Relaxed structures: PtSi

The crystal structure of PtSi at 12 GPa was changed from Pnma to NiAs type, CsCl type, rocksalt or zinc blende. The composition was held, and the atoms and the lattice relaxed at 12 GPa within each structure's symmetry.

PtSi (P63/mmc), at 12 GPa, relaxed in PBEsol (VASP):
{"group": "P6_3/mmc", "cell": {"a": 3.628, "c": 5.21}, "sites": [["Pt", "2a", 0, 0, 0], ["Si", "2c", "1/3", "2/3", 0.25]]}

PtSi (Pm-3m), at 12 GPa, relaxed in PBEsol (VASP):
{"group": "Pm-3m", "cell": {"a": 2.997}, "sites": [["Pt", "1a", 0, 0, 0], ["Si", "1b", 0.5, 0.5, 0.5]]}

PtSi (Fm-3m), at 12 GPa, relaxed in PBEsol (VASP):
{"group": "Fm-3m", "cell": {"a": 4.904}, "sites": [["Pt", "4a", 0, 0, 0], ["Si", "4b", 0, 0, 0.5]]}

PtSi (F-43m), at 12 GPa, relaxed in PBEsol (VASP):
{"group": "F-43m", "cell": {"a": 5.241}, "sites": [["Pt", "4a", 0, 0, 0], ["Si", "4d", 0.25, 0.25, 0.75]]}
